Relaxed structures from a DFT study of As on Ga's site in Ga2O3 (R-3c)

They can include metastable forms and reference structures, such as a clean host or a free molecule. Learned potentials proposed many of the starting structures, and made any amorphous part.

A periodic cell (AsGa31O48, charge +2), relaxed in HSE06:
80
Lattice="-4.9855 -8.6352 0 -9.971 0 0 -4.9855 -2.8784 -8.9624" pbc="T T T"
Ga -14.954 -8.636 -8.67
Ga -9.995 -8.639 -8.679
Ga -12.45 -4.293 -8.679
Ga -7.46 -4.34 -8.68
O -13.942 -10.092 -7.863
O -16.72 -8.784 -7.861
O -14.201 -7.03 -7.861
O -9.113 -10.18 -7.753
O -11.722 -8.78 -7.846
O -9.227 -7.085 -7.847
O -6.474 -5.766 -7.849
O -11.491 -5.736 -7.849
O -9.188 -4.449 -7.848
O -14.225 -4.285 -7.753
O -6.565 -2.803 -7.752
O -11.71 -2.724 -7.847
Ga -12.451 -7.182 -7.028
Ga -7.493 -7.196 -7.028
Ga -9.961 -2.895 -7.027
As -4.98 -2.88 -6.894
Ga -17.398 -10.055 -6.431
Ga -12.506 -10.044 -6.431
Ga -14.961 -5.811 -6.431
Ga -9.969 -5.758 -6.43
O -5.693 -4.139 -5.651
O -10.705 -10.276 -5.649
O -15.694 -10.208 -5.61
O -13.226 -8.495 -5.61
O -8.235 -8.524 -5.618
O -15.943 -7.211 -5.609
O -10.948 -7.207 -5.613
O -13.23 -5.88 -5.619
O -8.225 -5.884 -5.615
O -10.734 -4.188 -5.613
O -13.511 -2.863 -5.645
O -8.443 -2.875 -5.616
Ga -14.954 -8.637 -4.761
Ga -9.945 -8.615 -4.773
Ga -12.454 -4.35 -4.773
Ga -7.506 -4.311 -4.774
Ga -12.461 -7.209 -4.191
Ga -7.464 -7.189 -4.19
Ga -9.98 -2.873 -4.19
Ga -4.983 -2.878 -4.035
O -11.463 -8.654 -3.399
O -6.494 -8.633 -3.358
O -14.195 -7.327 -3.357
O -9.194 -7.329 -3.36
O -11.719 -5.639 -3.359
O -6.713 -5.601 -3.397
O -8.991 -4.301 -3.359
O -4.004 -4.337 -3.363
O -11.73 -3.013 -3.397
O -6.735 -2.998 -3.362
O -9.216 -1.31 -3.357
O -4.211 -1.3 -3.36
Ga -9.969 -5.758 -2.56
Ga -5.001 -5.776 -2.539
Ga -7.483 -1.416 -2.539
Ga -2.465 -1.446 -2.539
Ga -14.954 -8.637 -1.941
Ga -9.944 -8.643 -1.939
Ga -12.48 -4.339 -1.939
Ga -7.483 -4.294 -1.938
O -13.212 -8.755 -1.117
O -8.197 -8.768 -1.086
O -10.693 -7.075 -1.132
O -5.755 -7.072 -1.115
O -13.46 -5.789 -1.084
O -8.469 -5.728 -1.132
O -10.745 -4.477 -1.133
O -5.744 -4.448 -1.131
O -3.247 -2.759 -1.131
O -8.25 -2.722 -1.085
O -10.94 -1.452 -1.115
O -5.959 -1.438 -1.131
Ga -12.411 -7.206 -0.346
Ga -7.495 -7.151 -0.346
Ga -10.002 -2.922 -0.347
Ga -4.984 -2.88 -0.294

A periodic cell (AsGa31O48, charge +1, net moment 1 μB), relaxed in HSE06:
80
Lattice="-4.9855 -8.6352 0 -9.971 0 0 -4.9855 -2.8784 -8.9624" pbc="T T T"
Ga -14.956 -8.635 -8.677
Ga -9.99 -8.613 -8.698
Ga -12.435 -4.312 -8.698
Ga -7.487 -4.345 -8.698
O -13.971 -10.079 -7.856
O -16.699 -8.764 -7.856
O -14.199 -7.058 -7.856
O -9.219 -7.068 -7.856
O -11.483 -5.752 -7.857
O -9.21 -4.447 -7.856
O -9.01 -10.07 -7.84
O -11.712 -8.772 -7.85
O -6.487 -5.756 -7.85
O -14.185 -4.43 -7.84
O -6.718 -2.766 -7.84
O -11.714 -2.739 -7.849
Ga -12.456 -7.19 -7.031
Ga -7.488 -7.192 -7.031
Ga -9.969 -2.888 -7.031
As -4.985 -2.877 -6.982
Ga -17.405 -10.051 -6.431
Ga -12.505 -10.049 -6.431
Ga -14.958 -5.807 -6.431
Ga -9.97 -5.758 -6.437
O -15.696 -10.204 -5.61
O -10.743 -10.213 -5.609
O -13.23 -8.495 -5.61
O -8.238 -8.514 -5.616
O -15.944 -7.211 -5.609
O -10.951 -7.199 -5.615
O -13.223 -5.882 -5.616
O -8.232 -5.887 -5.616
O -10.73 -4.19 -5.616
O -5.728 -4.201 -5.609
O -13.441 -2.861 -5.607
O -8.452 -2.879 -5.616
Ga -14.956 -8.636 -4.77
Ga -9.962 -8.617 -4.778
Ga -12.452 -4.335 -4.778
Ga -7.498 -4.319 -4.778
Ga -12.464 -7.199 -4.194
Ga -7.476 -7.194 -4.194
Ga -9.973 -2.877 -4.194
Ga -4.985 -2.878 -4.123
O -11.48 -8.639 -3.378
O -6.498 -8.634 -3.367
O -14.198 -7.324 -3.366
O -9.208 -7.323 -3.37
O -11.71 -5.632 -3.37
O -6.721 -5.621 -3.378
O -8.994 -4.313 -3.371
O -4.004 -4.323 -3.373
O -11.711 -3.007 -3.377
O -6.726 -3.003 -3.372
O -9.216 -1.31 -3.366
O -4.225 -1.305 -3.372
Ga -9.971 -5.757 -2.553
Ga -4.989 -5.764 -2.55
Ga -7.482 -1.432 -2.55
Ga -2.485 -1.439 -2.55
Ga -14.956 -8.636 -1.953
Ga -9.963 -8.635 -1.955
Ga -12.466 -4.325 -1.955
Ga -7.482 -4.312 -1.955
O -13.219 -8.76 -1.122
O -8.225 -8.768 -1.126
O -10.716 -7.071 -1.134
O -5.748 -7.073 -1.122
O -13.45 -5.764 -1.125
O -8.463 -5.746 -1.133
O -10.734 -4.458 -1.134
O -5.744 -4.444 -1.139
O -3.252 -2.757 -1.138
O -8.238 -2.743 -1.126
O -10.946 -1.443 -1.121
O -5.96 -1.439 -1.138
Ga -12.443 -7.192 -0.33
Ga -7.492 -7.181 -0.33
Ga -9.977 -2.899 -0.33
Ga -4.985 -2.879 -0.308

A periodic cell (AsGa31O48), relaxed in HSE06:
80
Lattice="-4.9855 -8.6352 0 -9.971 0 0 -4.9855 -2.8784 -8.9624" pbc="T T T"
Ga -14.957 -8.635 -8.671
Ga -9.978 -8.602 -8.697
Ga -12.432 -4.327 -8.697
Ga -7.501 -4.339 -8.697
O -8.926 -9.968 -7.885
O -9.209 -7.051 -7.857
O -11.474 -5.769 -7.858
O -14.141 -4.559 -7.885
O -9.227 -4.447 -7.858
O -6.847 -2.74 -7.885
O -14.002 -10.064 -7.845
O -11.702 -8.768 -7.848
O -16.671 -8.745 -7.843
O -14.196 -7.093 -7.844
O -6.495 -5.75 -7.849
O -11.715 -2.748 -7.848
As -4.985 -2.876 -7.06
Ga -12.459 -7.197 -7.03
Ga -7.479 -7.191 -7.03
Ga -9.974 -2.882 -7.03
Ga -17.42 -10.05 -6.431
Ga -12.502 -10.062 -6.433
Ga -14.95 -5.794 -6.432
Ga -9.971 -5.757 -6.44
O -15.701 -10.205 -5.604
O -10.778 -10.179 -5.562
O -13.227 -8.5 -5.603
O -8.238 -8.503 -5.606
O -15.941 -7.206 -5.602
O -10.951 -7.194 -5.612
O -13.213 -5.888 -5.607
O -8.236 -5.89 -5.613
O -10.725 -4.192 -5.613
O -5.742 -4.248 -5.558
O -8.462 -2.885 -5.605
O -13.392 -2.848 -5.555
Ga -14.956 -8.636 -4.778
Ga -9.973 -8.623 -4.778
Ga -12.45 -4.322 -4.778
Ga -7.489 -4.327 -4.778
Ga -12.465 -7.193 -4.194
Ga -7.48 -7.199 -4.193
Ga -9.967 -2.878 -4.193
Ga -4.984 -2.879 -4.182
O -11.492 -8.625 -3.354
O -6.496 -8.635 -3.369
O -14.2 -7.325 -3.369
O -9.218 -7.319 -3.375
O -11.702 -5.625 -3.375
O -6.728 -5.64 -3.352
O -8.992 -4.323 -3.376
O -3.999 -4.313 -3.37
O -11.69 -3.004 -3.351
O -6.719 -3.013 -3.37
O -9.216 -1.307 -3.368
O -4.237 -1.306 -3.369
Ga -4.979 -5.758 -2.555
Ga -7.481 -1.445 -2.555
Ga -2.495 -1.434 -2.555
Ga -9.971 -5.757 -2.545
Ga -14.956 -8.636 -1.951
Ga -9.979 -8.634 -1.96
Ga -12.458 -4.311 -1.96
Ga -7.475 -4.327 -1.96
O -8.248 -8.769 -1.159
O -13.439 -5.744 -1.157
O -8.226 -2.763 -1.159
O -13.223 -8.766 -1.119
O -10.73 -7.067 -1.131
O -5.742 -7.073 -1.119
O -8.46 -5.76 -1.13
O -10.723 -4.449 -1.131
O -5.737 -4.448 -1.134
O -3.253 -2.749 -1.133
O -10.949 -1.437 -1.119
O -5.966 -1.443 -1.132
Ga -12.461 -7.178 -0.317
Ga -7.496 -7.204 -0.318
Ga -9.956 -2.891 -0.318
Ga -4.986 -2.879 -0.306

A periodic cell (AsGa31O48, charge +2), relaxed in DD-RSH-CAM:
80
Lattice="-4.9855 -8.6352 0 -9.971 0 0 -4.9855 -2.8784 -8.9624" pbc="T T T"
Ga -14.954 -8.637 -8.676
Ga -9.996 -8.641 -8.682
Ga -12.452 -4.293 -8.683
Ga -7.459 -4.341 -8.683
O -13.938 -10.092 -7.862
O -16.72 -8.785 -7.86
O -14.202 -7.028 -7.861
O -6.472 -5.766 -7.852
O -11.723 -8.78 -7.849
O -9.227 -7.085 -7.848
O -11.49 -5.737 -7.849
O -9.189 -4.448 -7.848
O -11.712 -2.725 -7.85
O -9.126 -10.192 -7.741
O -14.228 -4.266 -7.74
O -6.551 -2.81 -7.742
Ga -12.451 -7.183 -7.024
Ga -7.493 -7.195 -7.024
Ga -9.962 -2.895 -7.024
As -4.985 -2.879 -6.874
Ga -17.4 -10.056 -6.437
Ga -12.502 -10.046 -6.437
Ga -14.96 -5.81 -6.437
Ga -9.968 -5.759 -6.433
O -10.701 -10.276 -5.653
O -5.691 -4.139 -5.656
O -13.514 -2.865 -5.653
O -15.697 -10.207 -5.61
O -13.225 -8.499 -5.61
O -8.234 -8.523 -5.618
O -15.942 -7.209 -5.608
O -10.948 -7.207 -5.613
O -13.229 -5.882 -5.618
O -8.224 -5.883 -5.614
O -10.735 -4.189 -5.614
O -8.445 -2.874 -5.617
Ga -14.954 -8.637 -4.757
Ga -9.943 -8.611 -4.767
Ga -12.453 -4.353 -4.767
Ga -7.509 -4.309 -4.768
Ga -12.462 -7.212 -4.195
Ga -7.463 -7.189 -4.195
Ga -9.981 -2.872 -4.195
Ga -4.983 -2.878 -4.041
O -11.462 -8.655 -3.398
O -6.494 -8.634 -3.358
O -14.196 -7.326 -3.357
O -9.193 -7.328 -3.361
O -11.719 -5.64 -3.361
O -6.713 -5.601 -3.398
O -8.993 -4.3 -3.362
O -4.006 -4.334 -3.36
O -11.73 -3.013 -3.398
O -6.731 -2.997 -3.359
O -9.215 -1.309 -3.358
O -4.212 -1.303 -3.359
Ga -9.969 -5.758 -2.559
Ga -5.001 -5.776 -2.535
Ga -7.482 -1.415 -2.536
Ga -2.465 -1.446 -2.535
Ga -14.954 -8.637 -1.946
Ga -9.939 -8.644 -1.942
Ga -12.483 -4.342 -1.943
Ga -7.485 -4.29 -1.943
O -13.211 -8.754 -1.116
O -8.193 -8.766 -1.083
O -10.69 -7.077 -1.135
O -5.756 -7.073 -1.116
O -13.46 -5.794 -1.081
O -8.47 -5.724 -1.134
O -10.748 -4.479 -1.135
O -5.747 -4.449 -1.131
O -3.246 -2.761 -1.132
O -8.255 -2.721 -1.082
O -10.94 -1.453 -1.115
O -5.958 -1.435 -1.13
Ga -12.403 -7.206 -0.348
Ga -7.498 -7.144 -0.348
Ga -10.006 -2.927 -0.349
Ga -4.983 -2.881 -0.291

A periodic cell (AsGa31O48, charge +1, net moment 1 μB), relaxed in DD-RSH-CAM:
80
Lattice="-4.9855 -8.6352 0 -9.971 0 0 -4.9855 -2.8784 -8.9624" pbc="T T T"
Ga -14.956 -8.635 -8.679
Ga -9.99 -8.613 -8.699
Ga -12.434 -4.312 -8.699
Ga -7.487 -4.346 -8.7
O -13.969 -10.079 -7.856
O -16.699 -8.767 -7.856
O -14.2 -7.056 -7.855
O -9.22 -7.065 -7.856
O -11.481 -5.753 -7.857
O -9.21 -4.449 -7.857
O -9.011 -10.072 -7.838
O -11.712 -8.773 -7.85
O -6.485 -5.757 -7.85
O -14.187 -4.428 -7.838
O -6.716 -2.765 -7.838
O -11.714 -2.736 -7.849
Ga -12.456 -7.19 -7.029
Ga -7.487 -7.193 -7.029
Ga -9.969 -2.889 -7.029
As -4.985 -2.878 -6.985
Ga -17.404 -10.051 -6.432
Ga -12.506 -10.048 -6.433
Ga -14.958 -5.807 -6.432
Ga -9.971 -5.757 -6.439
O -15.696 -10.206 -5.609
O -10.739 -10.218 -5.615
O -13.229 -8.494 -5.609
O -8.238 -8.513 -5.615
O -15.945 -7.21 -5.609
O -10.953 -7.198 -5.615
O -13.223 -5.884 -5.616
O -8.231 -5.889 -5.616
O -10.729 -4.188 -5.615
O -5.727 -4.196 -5.614
O -13.446 -2.862 -5.613
O -8.453 -2.878 -5.615
Ga -14.957 -8.636 -4.769
Ga -9.962 -8.617 -4.776
Ga -12.452 -4.335 -4.776
Ga -7.499 -4.319 -4.777
Ga -12.463 -7.199 -4.195
Ga -7.474 -7.194 -4.195
Ga -9.973 -2.876 -4.195
Ga -4.984 -2.878 -4.125
O -11.478 -8.64 -3.378
O -6.496 -8.635 -3.367
O -14.199 -7.325 -3.367
O -9.208 -7.324 -3.371
O -11.711 -5.629 -3.37
O -6.721 -5.619 -3.378
O -8.992 -4.313 -3.371
O -4.003 -4.322 -3.373
O -11.711 -3.008 -3.378
O -6.725 -3.005 -3.373
O -9.217 -1.306 -3.366
O -4.227 -1.304 -3.372
Ga -9.97 -5.757 -2.552
Ga -4.989 -5.764 -2.549
Ga -7.482 -1.433 -2.549
Ga -2.485 -1.44 -2.549
Ga -14.957 -8.635 -1.954
Ga -9.963 -8.634 -1.956
Ga -12.466 -4.325 -1.956
Ga -7.483 -4.311 -1.956
O -13.218 -8.762 -1.122
O -8.224 -8.771 -1.125
O -10.716 -7.069 -1.134
O -5.748 -7.07 -1.121
O -13.452 -5.764 -1.124
O -8.464 -5.746 -1.133
O -10.733 -4.46 -1.134
O -5.744 -4.447 -1.138
O -3.251 -2.756 -1.137
O -8.237 -2.741 -1.125
O -10.948 -1.443 -1.121
O -5.962 -1.438 -1.137
Ga -12.443 -7.192 -0.329
Ga -7.493 -7.181 -0.329
Ga -9.978 -2.9 -0.329
Ga -4.986 -2.879 -0.306

A periodic cell (AsGa31O48), relaxed in DD-RSH-CAM:
80
Lattice="-4.9855 -8.6352 0 -9.971 0 0 -4.9855 -2.8784 -8.9624" pbc="T T T"
Ga -14.956 -8.635 -8.672
Ga -9.976 -8.601 -8.699
Ga -12.431 -4.33 -8.698
Ga -7.502 -4.337 -8.699
O -8.922 -9.968 -7.886
O -9.21 -7.047 -7.857
O -11.471 -5.77 -7.858
O -14.141 -4.562 -7.887
O -9.228 -4.449 -7.858
O -6.849 -2.736 -7.886
O -14.001 -10.064 -7.845
O -11.702 -8.77 -7.849
O -16.671 -8.746 -7.843
O -14.197 -7.091 -7.844
O -6.493 -5.75 -7.849
O -11.716 -2.746 -7.848
As -4.985 -2.876 -7.063
Ga -12.459 -7.198 -7.028
Ga -7.478 -7.191 -7.028
Ga -9.974 -2.882 -7.028
Ga -12.504 -10.061 -6.434
Ga -17.418 -10.049 -6.432
Ga -14.95 -5.796 -6.434
Ga -9.971 -5.757 -6.441
O -15.7 -10.207 -5.603
O -10.776 -10.18 -5.563
O -13.226 -8.498 -5.602
O -8.237 -8.501 -5.605
O -15.943 -7.206 -5.602
O -10.953 -7.194 -5.612
O -13.212 -5.891 -5.606
O -8.236 -5.893 -5.612
O -10.724 -4.19 -5.612
O -5.742 -4.246 -5.559
O -8.464 -2.884 -5.604
O -13.393 -2.849 -5.556
Ga -14.957 -8.636 -4.776
Ga -9.974 -8.622 -4.776
Ga -12.45 -4.323 -4.776
Ga -7.49 -4.328 -4.776
Ga -12.465 -7.193 -4.194
Ga -7.478 -7.199 -4.194
Ga -9.966 -2.877 -4.194
Ga -4.984 -2.879 -4.182
O -11.491 -8.625 -3.354
O -6.494 -8.636 -3.369
O -14.2 -7.326 -3.369
O -9.219 -7.321 -3.375
O -11.703 -5.622 -3.375
O -6.728 -5.637 -3.351
O -8.99 -4.324 -3.376
O -3.996 -4.313 -3.37
O -11.691 -3.005 -3.352
O -6.72 -3.015 -3.371
O -9.216 -1.304 -3.368
O -4.238 -1.303 -3.37
Ga -4.978 -5.758 -2.554
Ga -7.481 -1.446 -2.554
Ga -2.496 -1.434 -2.554
Ga -9.97 -5.757 -2.543
Ga -14.957 -8.635 -1.952
Ga -9.98 -8.634 -1.961
Ga -12.458 -4.31 -1.961
Ga -7.475 -4.327 -1.962
O -8.248 -8.772 -1.159
O -13.44 -5.742 -1.158
O -8.225 -2.763 -1.159
O -13.222 -8.769 -1.118
O -10.73 -7.065 -1.131
O -5.741 -7.071 -1.118
O -8.462 -5.761 -1.131
O -10.722 -4.451 -1.131
O -5.736 -4.451 -1.133
O -3.252 -2.746 -1.131
O -10.951 -1.436 -1.118
O -5.969 -1.443 -1.131
Ga -12.462 -7.177 -0.316
Ga -7.498 -7.205 -0.317
Ga -9.955 -2.891 -0.316
Ga -4.986 -2.879 -0.305
